Crystal record: Na4AlGa3P4H4 (Cm)

Na4AlGa3P4H4 was derived from NaAlPH (P63mc) by replacing 75% of the Al by Ga in an ordered pattern.

r2SCAN: meta-GGA DFT (VASP), gave the structure
HSE06: hybrid DFT (VASP), at the r2SCAN geometry
PBEsol: plane-wave DFT (VASP), relaxed for itself

Computing times, on virtual CPUs of a shared AMD EPYC server
Method | k-points | One run
r2SCAN (VASP) | 6×6×6 | 3.5 min on 12 CPUs
PBEsol (VASP) | 6×6×6 | 2.6 min on 8 CPUs
HSE06 (VASP) | 4×4×4 | 28 min on 16 CPUs
One run is the wall time to compute the 16-atom cell from scratch, at fixed geometry with those k-points, plus any analysis of its bands, orbitals and charges, which differs between methods.

The formation energy's elemental references include orthorhombic P.

The crystal is monoclinic (Cm). Its primitive cell in fractional coordinates:
a, b, c = 3.84, 6.648, 11.37 Å; α, β, γ = 107°, 80.28°, 90°
H 0.959 0.0415 0.082
H 0.459 0.5416 0.0819
H 0.7086 0.2899 0.5829
H 0.2088 0.7908 0.5823
Na 0.4987 0.8355 0.0027
Na 0.9993 0.3359 0.0013
Na 0.7495 0.9139 0.5009
Na 0.2491 0.4193 0.5018
Ga 0.8825 0.1182 0.2351
Ga 0.3824 0.6184 0.2351
Ga 0.6321 0.3672 0.7358
Al 0.1312 0.868 0.7375
P 0.3446 0.9896 0.3108
P 0.8448 0.4891 0.3104
P 0.5946 0.0708 0.8107
P 0.0945 0.5716 0.8111

Property | Method and value
Band gap (eV) | r2SCAN gives 2.38, HSE06 gives 2.79, PBEsol gives 1.90
Formation energy (eV/atom) | r2SCAN gives −0.500, PBEsol gives −0.386
Volume per atom (Å³) | r2SCAN gives 17.08, PBEsol gives 17.00
Harmonic-mean hole mass (m_e) | r2SCAN gives 0.37, PBEsol gives 0.34

In r2SCAN the gap is indirect; the valence edge is mainly P p.

At 0 K, the machine-learned potential PET-MAD-S 1.6+D3(BJ) finds no imaginary vibration in a supercell of 64 atoms.